Relaxed structures: HfS2

In HfS2, one Hf atom in 9 was replaced by Gd or Er. All runs used one cell of 27 atoms, in which the atoms and the lattice relaxed.

HfS2 (P-3m1), relaxed in rVV10 (our DFT code):
{"group": "P-3m1", "cell": {"a": 3.668, "c": 5.853}, "sites": [["Hf", "1a", 0, 0, 0], ["S", "2d", "1/3", "2/3", 0.2485]]}

Gd substituting for Hf in HfS2 (P-3m1), 1 in 9, spin-polarized, relaxed in rVV10 (our DFT code):
{"group": "R-3m", "cell": {"a": 11.152, "c": 17.281}, "sites": [["Gd", "3a", 0, 0, 0], ["Hf", "6c", 0, 0, 0.3337], ["Hf", "18f", 0, 0.3345, 0], ["S", "18h", 0.095, 0.5475, 0.5821], ["S", "18h", 0.1105, 0.221, 0.2504], ["S", "18h", 0.1106, 0.2212, 0.5829]]}

Gd substituting for Hf in HfS2 (P-3m1), 1 in 9, spin-polarized, relaxed in r2SCAN+D3(BJ) (VASP):
{"group": "R-3m", "cell": {"a": 11.011, "c": 17.282}, "sites": [["Gd", "3a", 0, 0, 0], ["Hf", "6c", 0, 0, 0.3339], ["Hf", "18f", 0, 0.3347, 0], ["S", "18h", 0.0942, 0.5471, 0.5832], ["S", "18h", 0.1104, 0.2209, 0.2517], ["S", "18h", 0.1106, 0.2213, 0.5842]]}

Gd substituting for Hf in HfS2 (P-3m1), 1 in 9, spin-polarized, relaxed in HSE06+D3(BJ) (our DFT code):
{"group": "R-3m", "cell": {"a": 10.946, "c": 16.721}, "sites": [["Gd", "3a", 0, 0, 0], ["Hf", "6c", 0, 0, 0.3333], ["Hf", "18f", 0, 0.3347, 0], ["S", "18h", 0.0946, 0.5473, 0.5802], ["S", "18h", 0.1105, 0.2209, 0.5811], ["S", "18h", 0.1106, 0.2212, 0.2483]]}

Er substituting for Hf in HfS2 (P-3m1), 1 in 9, spin-polarized, relaxed in rVV10 (our DFT code):
{"group": "R-3m", "cell": {"a": 11.12, "c": 17.266}, "sites": [["Er", "3a", 0, 0, 0], ["Hf", "6c", 0, 0, 0.3332], ["Hf", "18f", 0, 0.3335, 0], ["S", "18h", 0.0983, 0.5492, 0.5824], ["S", "18h", 0.1106, 0.2212, 0.5828], ["S", "18h", 0.1107, 0.2214, 0.2501]]}

Er substituting for Hf in HfS2 (P-3m1), 1 in 9, spin-polarized, relaxed in r2SCAN+D3(BJ) (VASP):
{"group": "R-3m", "cell": {"a": 10.972, "c": 17.271}, "sites": [["Er", "3a", 0, 0, 0], ["Hf", "6c", 0, 0, 0.3334], ["Hf", "18f", 0, 0.3335, 0], ["S", "18h", 0.0982, 0.5491, 0.5834], ["S", "18h", 0.1107, 0.2213, 0.584], ["S", "18h", 0.1107, 0.2213, 0.2514]]}
